Orthorhombic EuMnSe2 from first principles

The starting structure is that of ErCuS2 (P212121), with Er replaced by Eu, S replaced by Se, and Cu replaced by Mn.

Method
VASP relaxed the atoms and the lattice in PBE+U, with PBE PAW potentials (Mn_pv, Se, Eu), a 520 eV cutoff, Gaussian smearing of 0.05 eV, U = 6 eV on Eu f and 5×3×2 k-points along the computed cell's own vectors. The spins are collinear and spin–orbit coupling is left out, so no moment has an orbital part. An atom's moment is the part within a sphere round it, so the atoms' moments needn't add up to the cell's. In a test, such moments on V to Ni lay typically 0.2 to 0.4 μB from measured ordered moments. In a test, a search of spin orders like the one below ended with antiparallel spins for three in four known antiferromagnets, and with parallel ones for seven in eight ferromagnets.

Computing times, on virtual CPUs of a shared Intel Xeon server
Method | k-points | Work | Runs | Total CPU time
PBE+U (VASP) | 5×3×2 | 1 cell of 16 atoms, relaxed | 14 | 53 h
A total includes any relaxation, mostly from another method's geometry, and further runs for band edges, spin states, other properties or references, whose cells and meshes can differ.

The PBE+U formation energy is against the pure elements, each relaxed by the same method. It includes the fitted corrections of Wang et al. (2021) that the Materials Project uses: −0.472 eV for each Se. In a test on known compounds, such values lay typically 0.05 eV per atom from measured enthalpies, and over 0.18 in one case of ten. It doesn't show whether the crystal is stable against other compounds.

Structure
The crystal is orthorhombic (Pnma). Its 16-atom cell in POSCAR format:
EuMnSe2
1.0
4.3089 0 0
0 6.9128 0
0 0 15.6847
Mn Se Eu
4 8 4
Direct
0.25 0.8629 0.9511
0.75 0.6371 0.0489
0.75 0.3629 0.5489
0.25 0.1371 0.4511
0.75 0.4975 0.6922
0.75 0.5025 0.1922
0.25 0.0025 0.3078
0.25 0.5069 0.9725
0.75 0.0069 0.5275
0.75 0.9931 0.0275
0.25 0.4931 0.4725
0.25 0.9975 0.8078
0.25 0.2271 0.1445
0.75 0.7271 0.3555
0.25 0.7729 0.6445
0.75 0.2729 0.8555

Spin moments in μB, in the same order of atoms:
PBE+U: 4.03 −4.03 4.03 −4.03 0.09 −0.09 −0.09 −0.02 −0.02 0.02 0.02 0.09 6.72 6.72 −6.72 −6.72

Results
Net spin moment of the 16-atom cell: PBE+U gives 0.00 μB
Formation energy: PBE+U gives −1.417 eV/atom
Volume: PBE+U gives 29.20 Å³ per atom

In PBE+U the state given has antiparallel spins that cancel, and a gap at the computed k-points. Its spins started with sizes of 5 μB on Mn and 7 μB on Eu. The crystal was first relaxed from a start with parallel spins, and two other patterns of signs were then tried at that geometry. The lower lay 84 meV per atom of Eu or Mn below the first state, so it was relaxed in its turn and is the one given. The first had parallel spins, with a net moment of 48.00 μB for this cell. An order that wasn't tried may lie lower. The relaxation kept the symmetry of the atoms and their starting spins. Any distortions of under 0.02 Å were then averaged out. The crystal started in the space group P212121 and ended in Pnma. That change may belong to this one state at 0 K, and need not be seen in a sample.